Tetragonal SnSrTi2O6 from first principles

SnSrTi2O6 was derived from BaSrTi2O6 (P4mm; itself made from BaTiO3 by substitution) by replacing Ba by Sn.

Method
Structure relaxed by PBEsol in the program VASP. Relaxed separately: the machine-learned potential SevenNet-l3i5 and r2SCAN (VASP).

Computing times, on virtual CPUs of a shared server
Method | k-points | One run
PBEsol (VASP) | 7×7×3 | 2.1 min on 1 CPU
r2SCAN (VASP) | 7×7×3 | 3.9 min on 1 CPU
SevenNet-l3i5 | n/a | under 1 s on 1 CPU
One run is the wall time to compute the 10-atom cell from scratch, at fixed geometry with those k-points, plus any analysis of its bands, orbitals and charges, which differs between methods.

A machine-learned potential finds that this structure, once disturbed, distorts and gains at least 41 meV per atom.

Structure
The crystal is tetragonal, P4mm (No. 99), with a = 3.873 Å, c = 8.065 Å. Its sites are O 2c (0, 1/2, 0.021), 1a (0, 0, 0.272), 2c (0, 1/2, 0.517), 1a (0, 0, 0.779); Ti 1a (0, 0, 0.049), 1a (0, 0, 0.552); Sr 1b (1/2, 1/2, 0.313); Sn 1b (1/2, 1/2, 0.819). Sr has 8 O at 2.54 to 2.76 Å; Ti has 6 O at 1.80 to 2.26 Å; Sn has 8 O at 2.53 to 2.76 Å.

Properties
Property | PBEsol | SevenNet-l3i5 | r2SCAN
Band gap (eV) | 1.24 | n/a | 1.41
Formation energy (eV/atom) | −2.806 | −2.683 | −2.944
Volume per atom (Å³) | 12.10 | 13.61 | 12.38
Long-wavelength refractive index | 2.61 | n/a | n/a
Highest TO phonon at Γ (cm⁻¹) | 798 | 838 | n/a

In PBEsol the gap is indirect; the valence edge is mainly O p and Sn s; the conduction edge is mainly Ti d.

Stability
At 0 K, PBEsol finds it unstable, with imaginary vibration at the zone centre (down to 100i cm⁻¹).